Relaxed structures: KSnF3

Films of KSnF3 with (10-11) faces were cut to different thicknesses. Each has the bulk's composition, and bare surfaces. Indices refer to the conventional cell of the ordered crystal (R-3). The in-plane lattice was held at the bulk's, and all atoms relaxed.

KSnF3 (R-3), relaxed in PBEsol:
{"group": "R-3", "cell": {"a": 6.589, "c": 15.221}, "sites": [["F", "18f", 0.0289, 0.2585, 0.7286], ["K", "6c", 0, 0, 0.1276], ["Sn", "6c", 0, 0, 0.3615]]}

KSnF3 (R-3), relaxed in r2SCAN:
{"group": "R-3", "cell": {"a": 6.635, "c": 15.201}, "sites": [["F", "18f", 0.0375, 0.2576, 0.7268], ["K", "6c", 0, 0, 0.1266], ["Sn", "6c", 0, 0, 0.3619]]}

The (10-11) surface of KSnF3 (R-3), 5.3 Å film, relaxed in HSE06:
10
Lattice="6.4905 0.0058 0 -2.9812 5.7653 0 0 0 17.8974" pbc="T T F"
F 0.19 3.016 6.439
K -1.266 5.09 6.952
F 1.283 5.211 7.689
Sn 1.402 3.18 8.083
F 0.371 0.479 8.808
F -0.367 3.471 9.089
Sn 5.092 0.776 9.814
F 2.229 4.51 10.209
K -1.712 4.626 10.946
F -0.187 0.934 11.458

The (10-11) surface of KSnF3 (R-3), 5.3 Å film, relaxed in PBEsol:
10
Lattice="6.3415 0 0 -2.9179 5.6303 0 0 0 17.8974" pbc="T T F"
F 0.251 2.82 6.496
K -1.241 4.858 6.958
F 1.265 5.086 7.701
Sn 1.422 3.034 8.185
F 0.419 0.522 8.779
F -0.419 3.335 9.118
Sn 4.92 0.822 9.712
F 2.159 4.401 10.196
K -1.677 4.628 10.939
F -0.251 1.036 11.401

The (10-11) surface of KSnF3 (R-3), 5.3 Å film, relaxed in r2SCAN:
10
Lattice="6.351 0.021 0 -2.9036 5.6484 0 0 0 17.8974" pbc="T T F"
F 0.236 2.838 6.504
K -1.253 4.903 6.96
F 1.289 5.091 7.686
Sn 1.447 3.063 8.146
F 0.363 0.509 8.786
F -0.35 3.366 9.112
Sn 4.917 0.833 9.751
F 2.171 4.453 10.212
K -1.638 4.62 10.938
F -0.224 1.037 11.393

The (10-11) surface of KSnF3 (R-3), 10.7 Å film, relaxed in HSE06:
20
Lattice="6.4905 0.0058 0 -2.9812 5.7653 0 0 0 23.2407" pbc="T T F"
F 0.118 2.864 6.55
K -1.28 5 7.048
F 1.349 5.139 7.521
Sn 1.467 3.146 8.042
F 0.515 0.614 8.847
F -0.179 3.545 9.213
Sn 5.095 0.917 9.659
F 2.342 4.694 10.259
K -1.567 4.913 11.08
F -0.292 1.302 11.405
F 3.28 0.833 11.836
K 1.574 2.988 12.161
F 4.156 3.213 12.981
Sn 4.384 1.224 13.581
F 0.186 4.355 14.027
F 2.473 1.521 14.393
Sn -1.46 4.754 15.199
F -1.342 2.762 15.719
K 1.288 2.9 16.193
F -0.11 5.036 16.691

The (10-11) surface of KSnF3 (R-3), 10.7 Å film, relaxed in PBEsol:
20
Lattice="6.3415 0 0 -2.9179 5.6303 0 0 0 23.2407" pbc="T T F"
F 0.133 2.754 6.67
K -1.27 4.846 7.157
F 1.315 5.075 7.651
Sn 1.487 3.044 8.18
F 0.588 0.695 8.945
F -0.197 3.434 9.342
Sn 4.93 0.937 9.684
F 2.307 4.539 10.235
K -1.543 4.81 11.121
F -0.334 1.255 11.512
F 3.252 0.826 11.729
K 1.543 2.902 12.12
F 4.035 3.174 13.005
Sn 4.329 1.145 13.557
F 0.197 4.279 13.899
F 2.33 1.387 14.296
Sn -1.487 4.668 15.061
F -1.316 2.637 15.59
K 1.27 2.866 16.084
F -0.133 4.958 16.571

The (10-11) surface of KSnF3 (R-3), 10.7 Å film, relaxed in r2SCAN:
20
Lattice="6.351 0.021 0 -2.9036 5.6484 0 0 0 23.2407" pbc="T T F"
F 0.092 2.698 6.798
K -1.275 4.841 7.223
F 1.343 5.039 7.602
Sn 1.553 3.053 8.17
F 0.637 0.713 9.017
F -0.026 3.458 9.444
Sn 4.991 0.983 9.69
F 2.392 4.63 10.228
K -1.501 4.804 11.202
F -0.354 1.282 11.521
F 3.283 0.82 11.719
K 1.527 2.946 12.039
F 3.985 3.141 13.013
Sn 4.289 1.14 13.55
F 0.051 4.292 13.796
F 2.292 1.389 14.224
Sn -1.528 4.697 15.071
F -1.317 2.711 15.639
K 1.3 2.909 16.018
F -0.066 5.052 16.443

The (10-11) surface of KSnF3 (R-3), 16.0 Å film, relaxed in HSE06:
30
Lattice="6.4905 0.0058 0 -2.9812 5.7653 0 0 0 28.5839" pbc="T T F"
F 0.151 2.869 6.445
K -1.282 4.987 6.954
F 1.342 5.134 7.483
Sn 1.451 3.135 7.985
F 0.471 0.57 8.753
F -0.234 3.523 9.097
Sn 5.079 0.895 9.607
F 2.296 4.676 10.23
K -1.564 4.917 10.959
F -0.263 1.289 11.321
F 3.262 0.794 11.869
K 1.59 2.992 12.234
F 4.278 3.198 12.831
Sn 4.452 1.239 13.519
F 0.363 4.428 14.133
F 2.629 1.658 14.451
Sn -1.46 4.847 15.065
F -1.286 2.888 15.753
K 1.402 3.093 16.35
F -0.27 5.292 16.715
F 3.255 4.797 17.263
K 4.556 1.169 17.625
F 0.696 1.41 18.354
Sn -2.087 5.191 18.977
F 3.226 2.563 19.487
F 2.521 5.515 19.831
Sn 1.541 2.95 20.599
F 1.65 0.952 21.101
K 4.274 1.099 21.63
F 2.841 3.217 22.139

The (10-11) surface of KSnF3 (R-3), 16.0 Å film, relaxed in PBEsol:
30
Lattice="6.3415 0 0 -2.9179 5.6303 0 0 0 28.5839" pbc="T T F"
F 0.122 2.77 6.545
K -1.345 4.836 7.049
F 1.229 5.068 7.645
Sn 1.373 3.027 8.149
F 0.428 0.635 8.836
F -0.382 3.408 9.192
Sn 4.824 0.904 9.666
F 2.159 4.513 10.267
K -1.606 4.824 11.009
F -0.342 1.269 11.423
F 3.185 0.782 11.842
K 1.528 2.909 12.287
F 4.156 3.181 12.915
Sn 4.393 1.172 13.541
F 0.409 4.39 14.129
F 2.509 1.548 14.455
Sn -1.475 4.766 15.043
F -1.238 2.757 15.668
K 1.39 3.029 16.297
F -0.267 5.155 16.742
F 3.26 4.669 17.16
K 4.524 1.114 17.575
F 0.759 1.425 18.317
Sn -1.906 5.034 18.918
F 3.3 2.53 19.392
F 2.49 5.303 19.748
Sn 1.545 2.911 20.435
F 1.689 0.87 20.939
K 4.263 1.102 21.535
F 2.796 3.168 22.039

The (10-11) surface of KSnF3 (R-3), 16.0 Å film, relaxed in r2SCAN:
30
Lattice="6.351 0.021 0 -2.9036 5.6484 0 0 0 28.5839" pbc="T T F"
F 0.141 2.755 6.56
K -1.3 4.863 7.031
F 1.318 5.053 7.563
Sn 1.457 3.047 8.087
F 0.446 0.62 8.823
F -0.235 3.446 9.189
Sn 4.889 0.935 9.651
F 2.227 4.591 10.256
K -1.536 4.831 10.999
F -0.299 1.288 11.373
F 3.22 0.766 11.891
K 1.558 2.947 12.257
F 4.215 3.157 12.872
Sn 4.419 1.192 13.552
F 0.37 4.366 14.128
F 2.572 1.611 14.456
Sn -1.477 4.785 15.032
F -1.273 2.82 15.712
K 1.384 3.03 16.327
F -0.279 5.21 16.693
F 3.241 4.689 17.211
K 4.478 1.146 17.585
F 0.715 1.386 18.328
Sn -1.947 5.042 18.933
F 3.177 2.531 19.395
F 2.496 5.356 19.761
Sn 1.485 2.93 20.497
F 1.624 0.924 21.021
K 4.241 1.114 21.553
F 2.801 3.222 22.024

The (10-11) surface of KSnF3 (R-3), 21.4 Å film, relaxed in HSE06:
40
Lattice="6.4905 0.0058 0 -2.9812 5.7653 0 0 0 33.9272" pbc="T T F"
F 0.094 2.856 6.411
K -1.327 4.978 6.913
F 1.296 5.126 7.429
Sn 1.412 3.128 7.934
F 0.444 0.575 8.711
F -0.26 3.516 9.065
Sn 5.045 0.891 9.558
F 2.273 4.669 10.17
K -1.598 4.911 10.918
F -0.302 1.278 11.28
F 3.247 0.784 11.797
K 1.56 2.977 12.155
F 4.237 3.189 12.79
Sn 4.417 1.227 13.465
F 0.316 4.401 14.045
F 2.574 1.629 14.363
Sn -1.478 4.829 15.019
F -1.315 2.874 15.72
K 1.404 3.098 16.252
F -0.243 5.278 16.636
F 3.239 4.758 17.291
K 4.572 1.172 17.675
F 0.801 1.391 18.207
Sn -2.017 5.201 18.909
F 3.403 2.641 19.564
F 2.679 5.635 19.882
Sn 1.56 3.044 20.462
F 1.739 1.081 21.137
K 4.416 1.293 21.772
F 2.73 3.486 22.13
F -0.212 2.987 22.648
K -1.897 5.119 23.009
F 0.723 5.367 23.758
Sn 0.932 3.38 24.369
F -0.253 0.749 24.862
F -0.957 3.69 25.216
Sn 4.565 1.143 25.993
F 1.7 4.91 26.498
K -2.168 5.052 27.014
F -0.607 1.409 27.517

The (10-11) surface of KSnF3 (R-3), 21.4 Å film, relaxed in PBEsol:
40
Lattice="6.3415 0 0 -2.9179 5.6303 0 0 0 33.9272" pbc="T T F"
F 0.093 2.765 6.557
K -1.361 4.838 7.06
F 1.217 5.062 7.641
Sn 1.356 3.022 8.151
F 0.412 0.633 8.85
F -0.391 3.407 9.207
Sn 4.798 0.898 9.662
F 2.136 4.505 10.255
K -1.644 4.808 11.019
F -0.389 1.251 11.436
F 3.151 0.776 11.811
K 1.477 2.896 12.253
F 4.089 3.169 12.925
Sn 4.324 1.156 13.537
F 0.315 4.36 14.08
F 2.418 1.516 14.407
Sn -1.538 4.745 15.038
F -1.315 2.74 15.687
K 1.348 3.034 16.248
F -0.286 5.149 16.7
F 3.204 4.645 17.227
K 4.487 1.13 17.679
F 0.809 1.423 18.24
Sn -1.886 5.049 18.889
F 3.418 2.648 19.521
F 2.603 5.434 19.847
Sn 1.511 3.008 20.39
F 1.747 0.995 21.003
K 4.359 1.267 21.674
F 2.685 3.387 22.116
F -0.117 2.913 22.491
K -1.78 4.986 22.909
F 0.782 5.289 23.672
Sn 1.037 3.266 24.265
F -0.114 0.756 24.72
F -0.918 3.531 25.077
Sn 4.48 1.142 25.776
F 1.701 4.732 26.286
K -2.063 4.956 26.868
F -0.598 1.398 27.37

The (10-11) surface of KSnF3 (R-3), 21.4 Å film, relaxed in r2SCAN:
40
Lattice="6.351 0.021 0 -2.9036 5.6484 0 0 0 33.9272" pbc="T T F"
F 0.085 2.741 6.566
K -1.343 4.854 7.033
F 1.279 5.042 7.547
Sn 1.42 3.038 8.076
F 0.42 0.621 8.826
F -0.259 3.44 9.199
Sn 4.85 0.928 9.634
F 2.198 4.582 10.229
K -1.58 4.818 11.001
F -0.356 1.274 11.371
F 3.196 0.758 11.838
K 1.51 2.931 12.201
F 4.145 3.147 12.869
Sn 4.361 1.176 13.528
F 0.283 4.337 14.052
F 2.486 1.569 14.384
Sn -1.518 4.768 15.025
F -1.325 2.804 15.72
K 1.376 3.047 16.245
F -0.253 5.199 16.633
F 3.208 4.653 17.295
K 4.483 1.156 17.683
F 0.832 1.379 18.208
Sn -1.878 5.063 18.903
F 3.372 2.635 19.543
F 2.672 5.514 19.875
Sn 1.498 3.027 20.399
F 1.713 1.056 21.058
K 4.348 1.272 21.726
F 2.663 3.446 22.089
F -0.137 2.909 22.556
K -1.816 5.013 22.927
F 0.756 5.27 23.699
Sn 1.009 3.276 24.293
F -0.234 0.742 24.729
F -0.912 3.561 25.102
Sn 4.438 1.166 25.851
F 1.676 4.81 26.38
K -2.054 4.977 26.894
F -0.578 1.441 27.361
